Relaxed structures: MoN

The amount of Mn in MoN was varied, by putting it in place of one Mo atom (site 1 of 2) in cells of 32 and 8 atoms. In each cell the atoms and the lattice relaxed.

Mn substituting for Mo (site 1 of 2) in MoN (P63/mmc), 6.25% Mn, spin-polarized, relaxed in PBEsol (VASP):
{"group": "P-6m2", "cell": {"a": 5.654, "c": 11.277}, "sites": [["Mn", "1a", 0, 0, 0], ["Mo", "1b", 0, 0, 0.5], ["Mo", "2g", 0, 0, 0.2447], ["Mo", "3j", 0.0012, 0.5006, 0], ["Mo", "3k", 0.5001, 0.0002, 0.5], ["Mo", "6n", 0.5017, 0.0034, 0.2489], ["N", "2h", "1/3", "2/3", 0.3782], ["N", "2i", "2/3", "1/3", 0.1186], ["N", "6n", 0.1668, 0.3336, 0.123], ["N", "6n", 0.3334, 0.1667, 0.3799]]}

Mn substituting for Mo (site 1 of 2) in MoN (P63/mmc), 25% Mn, spin-polarized, relaxed in PBEsol (VASP):
8
Lattice="2.8114 0 0 -1.4057 2.4348 0 0 0 11.0404" pbc="T T T"
Mo 2.795 0.011 0.11
N -0.016 1.634 1.476
Mn 2.795 0.011 2.769
N -0.016 1.634 4.062
Mo 2.795 0.011 5.427
N 1.39 0.823 6.935
Mo 2.795 0.011 8.289
N 1.39 0.823 9.643
